Relaxed structures: Pd2Al

In Pd2Al, every Pd atom was replaced by Ni or Ag. Each began in the structure of Pd2Al, and the atoms and the lattice relaxed within its symmetry.

Pd2Al (Pnma), relaxed in r2SCAN (VASP):
{"group": "Pnma", "cell": {"a": 5.422, "b": 4.073, "c": 7.804}, "sites": [["Al", "4c", 0.1947, 0.25, 0.105], ["Pd", "4c", 0.0425, 0.25, 0.7885], ["Pd", "4c", 0.1649, 0.25, 0.4333]]}

Pd2Al (Pnma), relaxed in SG4 (VASP):
{"group": "Pnma", "cell": {"a": 5.38, "b": 4.052, "c": 7.774}, "sites": [["Al", "4c", 0.1925, 0.25, 0.1043], ["Pd", "4c", 0.0438, 0.25, 0.7854], ["Pd", "4c", 0.166, 0.25, 0.433]]}

Ni2Al (Pnma), relaxed in SG4 (VASP):
{"group": "Pnma", "cell": {"a": 4.944, "b": 3.712, "c": 7.337}, "sites": [["Al", "4c", 0.1652, 0.25, 0.0975], ["Ni", "4c", 0.0765, 0.25, 0.7629], ["Ni", "4c", 0.1511, 0.25, 0.4262]]}

Ag2Al (Pnma), relaxed in r2SCAN (VASP):
{"group": "Pnma", "cell": {"a": 5.678, "b": 4.09, "c": 8.496}, "sites": [["Ag", "4c", 0.1074, 0.25, 0.7618], ["Ag", "4c", 0.137, 0.25, 0.4215], ["Al", "4c", 0.1372, 0.25, 0.0869]]}

Ag2Al (Pnma), relaxed in PBEsol (VASP):
{"group": "Pnma", "cell": {"a": 5.63, "b": 4.067, "c": 8.424}, "sites": [["Ag", "4c", 0.1053, 0.25, 0.7621], ["Ag", "4c", 0.1393, 0.25, 0.4226], ["Al", "4c", 0.1412, 0.25, 0.0895]]}

Ag2Al (Pnma), relaxed in SG4 (VASP):
{"group": "Pnma", "cell": {"a": 5.632, "b": 4.065, "c": 8.429}, "sites": [["Ag", "4c", 0.1061, 0.25, 0.7616], ["Ag", "4c", 0.1387, 0.25, 0.4223], ["Al", "4c", 0.1404, 0.25, 0.0891]]}

Ni2Al (Pnma), held on the lattice of Pd2Al, relaxed in r2SCAN (VASP):
{"group": "Pnma", "cell": {"a": 5.422, "b": 4.073, "c": 7.804}, "sites": [["Al", "4c", 0.1822, 0.25, 0.1009], ["Ni", "4c", 0.0653, 0.25, 0.7667], ["Ni", "4c", 0.1569, 0.25, 0.4291]]}

Ni2Al (Pnma), held on the lattice of Pd2Al, relaxed in PBEsol (VASP):
{"group": "Pnma", "cell": {"a": 5.386, "b": 4.051, "c": 7.776}, "sites": [["Al", "4c", 0.1813, 0.25, 0.101], ["Ni", "4c", 0.067, 0.25, 0.7653], ["Ni", "4c", 0.1562, 0.25, 0.4287]]}

Ni2Al (Pnma), held on the lattice of Pd2Al, relaxed in SG4 (VASP):
{"group": "Pnma", "cell": {"a": 5.38, "b": 4.052, "c": 7.774}, "sites": [["Al", "4c", 0.18, 0.25, 0.1004], ["Ni", "4c", 0.0668, 0.25, 0.765], ["Ni", "4c", 0.1562, 0.25, 0.4285]]}
